Relaxed structures: CaZnSn2

In CaZnSn2, every Zn atom was replaced by Mg, Cd or Hg. Each began in the structure of CaZnSn2, and the atoms and the lattice relaxed within its symmetry.

CaMgSn2 (P4/mmm), held on the lattice of CaZnSn2, relaxed in PBE (VASP):
{"group": "P4/mmm", "cell": {"a": 4.636, "c": 4.57}, "sites": [["Ca", "1a", 0, 0, 0], ["Mg", "1c", 0.5, 0.5, 0], ["Sn", "2e", 0, 0.5, 0.5]]}
